Computed properties of PuRu2 (P63/mmc)

This crystal was built from PuOs2 (P63/mmc) by replacing Os by Ru.

PBEsol: plane-wave DFT (VASP), gave the structure
PBEsol+SOC: plane-wave DFT (VASP), at the PBEsol geometry

Computing times, on virtual CPUs of a shared Intel Xeon server
Method | k-points | One run
PBEsol (VASP) | 7×7×4 | not given
PBEsol+SOC (VASP) | 7×7×4 | not given
r2SCAN (our DFT code) | 7×7×4 | 85 s on 6 CPUs
TASK (VASP) | 7×7×4 | not given
One run is the wall time to compute the 12-atom cell from scratch, at fixed geometry with those k-points, plus any analysis of its bands, orbitals and charges, which differs between methods.

In compounds of U, Np and Pu the orbital moment opposes the spin and is usually the larger, so a spin moment doesn't compare with a measured moment. Several 5f metals to which DFT gives moments, such as δ-Pu and UAl2, really have no magnetic order. Spin-orbit coupling is strong in a 5f shell, and a method leaves it out unless its name or settings say otherwise. Energies that count from Pu use its fcc form with parallel spins, and not the stable α phase. PBEsol: Without a Hubbard U, the 5f levels lie too near the Fermi level, and PBEsol's volumes for magnetic 5f compounds are typically 4 to 5% below the measured ones. PBEsol+SOC: Without a Hubbard U, the 5f levels lie too near the Fermi level. The spins were started parallel, and another order may lie lower.

Property | Method and value
Formation energy (eV/atom) | PBEsol gives −0.194
Spin moment per atom (μB) | PBEsol gives 1.37, PBEsol+SOC gives 1.23
Volume per atom (Å³) | PBEsol gives 16.72

It has no band gap in PBEsol, and the states at the Fermi level are mainly Pu f and Ru d. The hybrid HSE12s in our DFT code has no result, as its electronic state failed the program's own checks. The hybrid HSE06 in our DFT code has no result, as its electronic state failed the program's own checks.

A sample of this composition has been made, with a cell that fits Fd-3m (quoted by Ellinger et al., 1968).

At 0 K, the machine-learned potential MACE-MPA-0 finds no imaginary vibration in a supercell of 48 atoms.

The crystal is hexagonal (P63/mmc). Its primitive cell in extended XYZ format, in Å:
12
Lattice="4.5528 2.6286 0 -4.5528 2.6286 0 0 0 8.3823" pbc="T T T"
Ru 0 0 4.191
Ru 0 0 0
Ru 2.997 2.629 2.096
Ru 0.778 3.91 2.096
Ru 0.778 1.347 2.096
Ru -2.997 2.629 6.287
Ru -0.778 1.347 6.287
Ru -0.778 3.91 6.287
Pu -1.518 2.629 3.579
Pu 1.518 2.629 4.804
Pu 1.518 2.629 7.77
Pu -1.518 2.629 0.613